Relaxed structures: Hf3TiSe8

Sheets with different numbers of (100) layers were taken from layered Hf3TiSe8, stacked as in the bulk. Indices refer to the conventional cell of the ordered crystal (C2/m). On the hexagonal axes of the simpler crystal in which Ti and Hf aren't told apart, (100) is of the type {0001}. Each sheet stands free in vacuum, and its atoms and in-plane lattice relaxed.

Hf3TiSe8 (C2/m), relaxed in PBE+D3(BJ):
{"group": "C2/m", "cell": {"a": 13.632, "b": 3.668, "c": 12.684, "beta": 117.77}, "sites": [["Hf", "2d", 0, 0.5, 0.5], ["Hf", "4i", 0.0011, 0, 0.2461], ["Se", "4i", 0.1278, 0, 0.1403], ["Se", "4i", 0.1302, 0.5, 0.9049], ["Se", "4i", 0.1324, 0, 0.6519], ["Se", "4i", 0.1329, 0.5, 0.3983], ["Ti", "2b", 0, 0.5, 0]]}

A sheet of Hf3TiSe8 (C2/m), 1 layer, relaxed in PBE+D3(BJ):
12
Lattice="12.7271 0 0 0 3.6814 0 0 0 16.2057" pbc="T T F"
Se 7.455 0 6.511
Se 4.225 1.841 6.488
Se 10.684 1.841 6.541
Se 0.968 0 6.562
Hf 3.126 0 8.079
Hf 9.601 0 8.126
Ti 0 1.841 8.103
Hf 6.364 1.841 8.103
Se 11.759 0 9.644
Se 5.272 0 9.695
Se 2.043 1.841 9.665
Se 8.502 1.841 9.718

A sheet of Hf3TiSe8 (C2/m), 2 layers, relaxed in PBE+D3(BJ):
24
Lattice="12.7008 0 0 0 3.6739 0 0 0 22.2364" pbc="T T F"
Se 7.44 0 6.482
Se 4.21 1.837 6.469
Se 10.678 1.837 6.527
Se 0.959 0 6.566
Hf 3.121 0 8.066
Hf 9.583 0 8.1
Ti 0.006 1.837 8.126
Hf 6.352 1.837 8.079
Se 11.723 0 9.648
Se 5.266 0 9.675
Se 2.051 1.837 9.663
Se 8.482 1.837 9.687
Se 7.399 0 12.549
Se 1.129 0 12.573
Se 4.157 1.837 12.588
Se 10.615 1.837 12.562
Ti 3.174 0 14.11
Hf 6.298 1.837 14.137
Hf 9.529 0 14.157
Hf 0.059 1.837 14.171
Se 5.203 0 15.709
Se 2.221 1.837 15.671
Se 11.671 0 15.768
Se 8.441 1.837 15.754
